Crystal record: Sc2Ga3BN6 (Cm)

Sc2Ga3BN6 was built from Sc2Al3BN6 (Cm; itself made from AlN by substitution) by replacing Al by Ga.

Method
PBE: plane-wave DFT (VASP), gave the structure
PET-OMat-S: machine-learned potential, relaxed for itself

Computing times, on virtual CPUs of a shared server
Method | k-points | One run
PBE (VASP) | 9×9×4 | 5.6 min on 2 CPUs
PET-OMat-S | n/a | under 1 s on 1 CPU
One run is the wall time to compute the 12-atom cell from scratch, at fixed geometry with those k-points, plus any analysis of its bands, orbitals and charges, which differs between methods.

A machine-learned potential finds that this structure, once disturbed, distorts and gains at least 88 meV per atom.

Structure
The crystal is monoclinic (Cm). Its primitive cell in POSCAR format:
Sc2Ga3BN6
1.0
0 -3.2494 0
-5.6826 1.6247 -0.3157
1.4342 0 -7.346
B N Ga Sc
1 6 3 2
Direct
0.7093 0.4186 0.9401
0.2313 0.4627 0.4079
0.9592 0.9185 0.3418
0.9492 0.8984 0.7555
0.6815 0.3631 0.7382
0.6037 0.2074 0.0572
0.2938 0.5876 0.0046
0.3665 0.733 0.2527
0.4439 0.8877 0.8938
0.1016 0.2033 0.2045
0.8094 0.6188 0.5513
0.0905 0.181 0.6123

Sc has 5 N at 2.05 to 2.47 Å; Ga has 4 N at 1.93 to 2.05 Å; B has 4 N at 1.50 to 1.92 Å.

Properties
Property | Method and value
Band gap (eV) | PBE gives 2.13
Formation energy (eV/atom) | PBE gives −0.751, PET-OMat-S gives −0.805
Volume per atom (Å³) | PBE gives 11.43, PET-OMat-S gives 11.44
Harmonic-mean electron mass (m_e) | PBE gives 0.313
Harmonic-mean hole mass (m_e) | PBE gives 0.67

In PBE the gap is direct; the valence edge is mainly N p.

Stability
At 0 K, PET-OMat-S finds it unstable, with imaginary vibration at the zone centre (down to 392i cm⁻¹).